BaZnAlSi2 (I-4m2)

The starting structure is a calculated one from the Alexandria database (agm005018866).

Method
r2SCAN: meta-GGA DFT (our DFT code), gave the structure
PBEsol: plane-wave DFT (our DFT code), relaxed for itself
MACE-MPA-0: machine-learned potential, relaxed for itself

Computing times, on virtual CPUs of a shared AMD EPYC server
Method | k-points | One run
r2SCAN (our DFT code) | 9×9×9 | 58 s on 1 CPU
r2SCAN (GPAW) | 9×9×9 | not given
PBEsol (our DFT code) | 9×9×9 | 37 s on 1 CPU
MS0 (VASP) | 9×9×9 | not given
r2SCAN+SOC (our DFT code) | 9×9×9 | 1.7 min on 1 CPU
HSE06 (our DFT code) | 9×9×9 | 2.1 min on 6 CPUs
HSEsol (our DFT code) | 9×9×9 | 2 min on 6 CPUs
MACE-MPA-0 | n/a | under 1 s on 1 CPU
One run is the wall time to compute the 5-atom cell from scratch, at fixed geometry with those k-points, plus any analysis of its bands, orbitals and charges, which differs between methods.

The density of states is a broadened average over interpolated bands, and can be 20% or more from the value at the Fermi level itself.

Properties
Property | r2SCAN | PBEsol | MACE-MPA-0
Formation energy (eV/atom) | −0.289 | −0.314 | −0.270
Volume per atom (Å³) | 20.94 | 20.26 | 21.74
Bulk modulus (GPa) | n/a | 67 | 49
Density of states at E_F (states/eV per atom) | 0.37 | 0.42 | n/a
Shear modulus (GPa) | n/a | 30 | 28
Debye temperature from elasticity (K) | n/a | 311 | 300
Highest phonon at Γ (cm⁻¹) | n/a | 328 | 288

It has no band gap in r2SCAN. It has none in HSE06 or HSEsol either.

Stability
At 0 K, PBEsol finds no imaginary vibration at the zone centre, though MACE-MPA-0 finds it unstable, with imaginary vibration in a supercell of 40 atoms (down to 82i cm⁻¹).

Structure
data_BaZnAlSi2
_symmetry_space_group_name_H-M 'I-4m2'
_symmetry_Int_Tables_number 119
_cell_length_a 4.524
_cell_length_b 4.524
_cell_length_c 10.229
_cell_angle_alpha 90
_cell_angle_beta 90
_cell_angle_gamma 90
loop_
_atom_site_label
_atom_site_fract_x
_atom_site_fract_y
_atom_site_fract_z
Al1 0.5 0 0.25
Si1 0 0 0.376
Zn1 0 0.5 0.25
Ba1 0 0 0